Relaxed structures: GaAs

One point defect at a time was put into GaAs: Ga-on-As antisite; Ga vacancy; As interstitial. The perfect cell has 28 atoms. Its lattice was held, and the atoms relaxed.

GaAs (R-3m), relaxed in PBEsol (GPAW):
{"group": "R-3m", "cell": {"a": 4.025, "c": 19.954}, "sites": [["As", "6c", 0, 0, 0.0614], ["Ga", "6c", 0, 0, 0.4381]]}

A neutral Ga-on-As antisite in GaAs (R-3m), 28-atom cell, relaxed in r2SCAN (VASP):
{"group": "R3", "cell": {"a": 10.607, "c": 19.901}, "sites": [["As", "3a", 0, 0, 0.0608], ["As", "9b", 0.049, 0.81, 0.7284], ["As", "9b", 0.0491, 0.8101, 0.6061], ["As", "9b", 0.1433, 0.4277, 0.9381], ["As", "9b", 0.1434, 0.4282, 0.0605], ["Ga", "3a", 0, 0, 0.438], ["Ga", "3a", 0, 0, 0.5619], ["Ga", "3a", 0, 0, 0.9403], ["Ga", "9b", 0.0477, 0.8112, 0.1056], ["Ga", "9b", 0.0486, 0.8086, 0.2288], ["Ga", "9b", 0.1421, 0.4265, 0.4378], ["Ga", "9b", 0.1443, 0.4301, 0.5611]]}

A neutral Ga-on-As antisite in GaAs (R-3m), 28-atom cell, relaxed in PBEsol (GPAW):
{"group": "R3", "cell": {"a": 10.649, "c": 19.954}, "sites": [["As", "3a", 0, 0, 0.0609], ["As", "9b", 0.0494, 0.8103, 0.6063], ["As", "9b", 0.0494, 0.8102, 0.7284], ["As", "9b", 0.1433, 0.4274, 0.938], ["As", "9b", 0.1436, 0.4282, 0.0602], ["Ga", "3a", 0, 0, 0.438], ["Ga", "3a", 0, 0, 0.562], ["Ga", "3a", 0, 0, 0.9401], ["Ga", "9b", 0.0478, 0.8114, 0.1057], ["Ga", "9b", 0.0491, 0.8085, 0.2289], ["Ga", "9b", 0.1421, 0.426, 0.4377], ["Ga", "9b", 0.1446, 0.4304, 0.561]]}

A neutral Ga vacancy in GaAs (R-3m), 28-atom cell, relaxed in r2SCAN (VASP):
{"group": "R3", "cell": {"a": 10.607, "c": 19.901}, "sites": [["As", "3a", 0, 0, 0.2268], ["As", "3a", 0, 0, 0.3491], ["As", "9b", 0.0431, 0.828, 0.8886], ["As", "9b", 0.0488, 0.8113, 0.0106], ["As", "9b", 0.1349, 0.4194, 0.348], ["As", "9b", 0.141, 0.4278, 0.224], ["Ga", "3a", 0, 0, 0.6958], ["Ga", "9b", 0.0409, 0.8053, 0.3939], ["Ga", "9b", 0.0471, 0.8003, 0.5178], ["Ga", "9b", 0.1481, 0.4233, 0.8507], ["Ga", "9b", 0.15, 0.4356, 0.7266]]}

A neutral Ga vacancy in GaAs (R-3m), 28-atom cell, relaxed in PBEsol (GPAW):
{"group": "R3", "cell": {"a": 10.649, "c": 19.954}, "sites": [["As", "3a", 0, 0, 0.2268], ["As", "3a", 0, 0, 0.3492], ["As", "9b", 0.0411, 0.8337, 0.8886], ["As", "9b", 0.049, 0.812, 0.0103], ["As", "9b", 0.1336, 0.4185, 0.3475], ["As", "9b", 0.1411, 0.4273, 0.2236], ["Ga", "3a", 0, 0, 0.6944], ["Ga", "9b", 0.0412, 0.8051, 0.394], ["Ga", "9b", 0.048, 0.7991, 0.5182], ["Ga", "9b", 0.1488, 0.4213, 0.8513], ["Ga", "9b", 0.1508, 0.4361, 0.7272]]}

A neutral As interstitial in GaAs (R-3m), 28-atom cell, relaxed in r2SCAN (VASP):
29
Lattice="-2.0046 -5.7868 6.6337 -4.0092 4.6294 6.6337 -6.0138 -1.1574 -6.6337" pbc="T T T"
As -6.011 -1.255 -5.053
As -5.965 -3.376 -1.154
As -4.014 -0.009 -1.174
As -7.951 -0.03 -1.144
As -4.025 -0.143 1.242
As -6.041 -3.518 1.298
As -7.996 -0.07 1.283
Ga -4.017 2.1 2.115
Ga -4.045 -4.647 2.181
Ga -9.991 -1.207 2.168
Ga -6.031 -1.23 2.193
Ga -2.065 -1.247 2.214
Ga -7.954 2.203 2.195
Ga -8.024 -4.638 2.283
Ga -4.158 -4.472 4.623
Ga -2.019 -1.167 4.647
Ga -6.076 -1.108 4.65
Ga -9.867 -1.047 4.609
Ga -3.992 1.997 4.554
Ga -7.948 2.34 4.617
Ga -8.011 -4.561 4.691
As -8.022 -2.3 5.591
As -4.072 -2.191 5.553
As -6.03 1.159 5.569
As -2.016 -4.698 6.156
As -7.997 -2.366 8.022
As -4.041 -2.389 8.001
As -6.009 1.09 8.004
As -6.004 -1.416 10.803

A neutral As interstitial in GaAs (R-3m), 28-atom cell, relaxed in PBEsol (GPAW):
29
Lattice="-2.0124 -5.8092 6.6513 -4.0248 4.6474 6.6513 -6.0371 -1.1618 -6.6513" pbc="T T T"
As -6.025 -1.29 -5.131
As -4.045 0.004 -1.167
As -5.995 -3.367 -1.149
As -7.979 -0.008 -1.13
As -6.063 -3.562 1.306
As -4.048 -0.167 1.253
As -8.031 -0.11 1.301
Ga -4.022 2.084 2.145
Ga -4.056 -4.701 2.195
Ga -10.044 -1.252 2.188
Ga -6.051 -1.266 2.213
Ga -2.065 -1.262 2.211
Ga -7.986 2.181 2.195
Ga -8.051 -4.704 2.276
Ga -4.201 -4.461 4.642
Ga -2.028 -1.144 4.65
Ga -9.891 -1.033 4.64
Ga -4.005 2.057 4.597
Ga -7.986 2.369 4.622
Ga -8.043 -4.563 4.694
Ga -6.096 -1.086 4.668
As -8.038 -2.297 5.618
As -4.081 -2.175 5.577
As -6.057 1.191 5.595
As -2.023 -4.659 6.137
As -4.051 -2.43 8.026
As -6.035 1.074 8.035
As -8.015 -2.407 8.056
As -6.042 -1.359 10.738
